Relaxed structures: Ga4Al2As5Sb

In Ga4Al2As5Sb, one As atom in 10 (site 2 of 5) was replaced by C, S or Se. All runs used one cell of 24 atoms, in which the atoms and the lattice relaxed.

C substituting for As (site 2 of 5) in Ga4Al2As5Sb (P1), 1 in 10, relaxed in r2SCAN (VASP):
24
Lattice="0.0123 -3.9232 6.6095 -0.0109 -3.9223 -6.6089 10.4215 -1.9632 0.0185" pbc="T T T"
As 8.173 -5.848 -5.776
Ga 1.151 -5.88 -3.415
Ga 4.392 -3.931 -3.351
Ga 8.276 -5.914 -3.344
As 9.394 -3.927 -2.52
As 9.379 -7.845 -2.355
Sb 5.845 -5.885 -2.391
As 2.173 -3.893 -2.445
Ga 9.327 -3.917 -0.033
Al 2.083 -7.558 0.084
Al 2.092 -4.211 0.088
Ga 9.675 -7.853 0.153
Al 5.853 -5.909 0.247
Al 5.767 -1.946 0.222
As 4.467 -7.815 0.844
C 1.192 -5.886 0.792
As 8.238 -5.923 0.845
As 4.5 -3.961 0.838
As 1.194 -1.959 0.768
Ga 1.172 -5.884 2.864
Ga 8.293 -5.859 3.277
Ga 4.404 -3.913 3.253
Sb 5.848 -5.882 4.205
As 2.183 -3.949 4.158

C substituting for As (site 2 of 5) in Ga4Al2As5Sb (P1), 1 in 10, relaxed in PBEsol (GPAW):
24
Lattice="0.0132 -3.9243 6.6145 -0.0112 -3.924 -6.6143 10.4427 -1.9646 0.0193" pbc="T T T"
As 8.184 -5.845 -5.789
Ga 1.158 -5.883 -3.422
Ga 8.282 -5.918 -3.347
Ga 4.405 -3.936 -3.348
As 9.42 -3.93 -2.522
Sb 5.858 -5.89 -2.386
As 2.173 -3.887 -2.436
As 9.401 -7.846 -2.348
Ga 9.352 -3.915 -0.034
Al 2.085 -7.555 0.083
Al 2.095 -4.219 0.089
Ga 9.692 -7.855 0.156
Al 5.777 -1.946 0.216
Al 5.868 -5.915 0.251
As 4.467 -7.82 0.836
C 1.201 -5.888 0.793
As 8.256 -5.926 0.842
As 4.504 -3.964 0.826
As 1.212 -1.96 0.758
Ga 1.179 -5.888 2.87
Ga 8.302 -5.859 3.284
Ga 4.416 -3.914 3.257
Sb 5.861 -5.884 4.206
As 2.184 -3.96 4.171

S substituting for As (site 2 of 5) in Ga4Al2As5Sb (P1), 1 in 10, relaxed in r2SCAN (VASP):
24
Lattice="0.0139 -4.0937 6.6649 -0.0147 -4.091 -6.6634 10.4823 -2.045 0.023" pbc="T T T"
As 8.192 -6.151 -5.826
Ga 8.282 -6.151 -3.357
Ga 1.147 -6.139 -3.377
Ga 4.534 -4.092 -3.349
As 9.359 -8.186 -2.487
Sb 5.83 -6.14 -2.459
As 2.253 -4.135 -2.489
As 9.338 -4.095 -2.522
Ga 9.278 -8.188 -0.018
Al 2.301 -8.146 -0.014
Al 2.302 -4.126 -0.011
Ga 9.334 -4.09 -0.036
Al 5.845 -6.144 0.176
Al 5.799 -2.038 0.193
S 1.21 -6.134 0.795
As 1.179 -2.041 0.799
As 4.602 -8.159 0.869
As 8.234 -6.124 0.851
As 4.613 -4.113 0.858
Ga 8.288 -6.132 3.321
Ga 4.551 -4.091 3.305
Ga 1.199 -6.138 3.429
Sb 5.829 -6.136 4.223
As 2.27 -4.051 4.171

S substituting for As (site 2 of 5) in Ga4Al2As5Sb (P1), 1 in 10, relaxed in PBEsol (GPAW):
24
Lattice="0.0126 -4.107 6.6533 -0.0142 -4.105 -6.6521 10.4962 -2.0509 0.0214" pbc="T T T"
As 8.202 -6.174 -5.822
Ga 1.152 -6.159 -3.379
Ga 8.282 -6.177 -3.348
Ga 4.549 -4.104 -3.337
As 9.374 -8.211 -2.474
Sb 5.833 -6.163 -2.456
As 2.253 -4.146 -2.489
As 9.342 -4.108 -2.534
Al 2.298 -8.174 -0.012
Ga 9.306 -8.214 0.002
Al 2.302 -4.138 -0.006
Ga 9.349 -4.101 -0.046
Al 5.858 -6.166 0.174
Al 5.803 -2.042 0.196
S 1.209 -6.156 0.81
As 8.249 -6.139 0.848
As 4.623 -4.129 0.846
As 1.185 -2.047 0.788
As 4.607 -8.183 0.86
Ga 8.289 -6.142 3.323
Ga 4.563 -4.109 3.304
Ga 1.196 -6.16 3.399
Sb 5.835 -6.157 4.22
As 2.268 -4.068 4.157

Se substituting for As (site 2 of 5) in Ga4Al2As5Sb (P1), 1 in 10, relaxed in r2SCAN (VASP):
24
Lattice="0.0163 -4.1251 6.675 -0.0159 -4.124 -6.6744 10.5061 -2.0627 0.0255" pbc="T T T"
As 8.204 -6.207 -5.838
Ga 1.159 -6.185 -3.355
Ga 8.3 -6.192 -3.366
Ga 4.551 -4.123 -3.359
As 9.368 -8.247 -2.513
Sb 5.835 -6.188 -2.467
As 2.264 -4.153 -2.495
As 9.353 -4.127 -2.521
Al 2.349 -8.293 -0.025
Ga 9.225 -8.25 -0.047
Al 2.346 -4.079 -0.022
Ga 9.347 -4.128 -0.029
Al 5.844 -6.189 0.172
Al 5.825 -2.06 0.186
Se 1.197 -6.187 0.831
As 8.231 -6.17 0.843
As 1.172 -2.06 0.819
As 4.64 -8.238 0.866
As 4.642 -4.136 0.86
Ga 8.312 -6.183 3.317
Ga 4.572 -4.127 3.31
Ga 1.203 -6.186 3.493
Sb 5.845 -6.187 4.221
As 2.285 -4.094 4.175

Se substituting for As (site 2 of 5) in Ga4Al2As5Sb (P1), 1 in 10, relaxed in PBEsol (GPAW):
24
Lattice="0.0154 -4.1307 6.6729 -0.0146 -4.1305 -6.6729 10.5255 -2.0662 0.0237" pbc="T T T"
As 8.218 -6.219 -5.841
Ga 1.163 -6.195 -3.355
Ga 8.302 -6.207 -3.363
Ga 4.569 -4.127 -3.35
As 9.384 -8.26 -2.507
Sb 5.844 -6.198 -2.466
As 2.269 -4.157 -2.497
As 9.361 -4.135 -2.528
Al 2.356 -8.309 -0.026
Ga 9.257 -8.262 -0.035
Al 2.351 -4.082 -0.022
Ga 9.367 -4.133 -0.036
Al 5.862 -6.202 0.168
Al 5.834 -2.061 0.187
Se 1.199 -6.196 0.831
As 8.249 -6.177 0.843
As 4.656 -4.145 0.85
As 1.175 -2.063 0.816
As 4.652 -8.248 0.862
Ga 8.315 -6.188 3.323
Ga 4.586 -4.133 3.31
Ga 1.198 -6.196 3.471
Sb 5.854 -6.192 4.224
As 2.289 -4.103 4.17
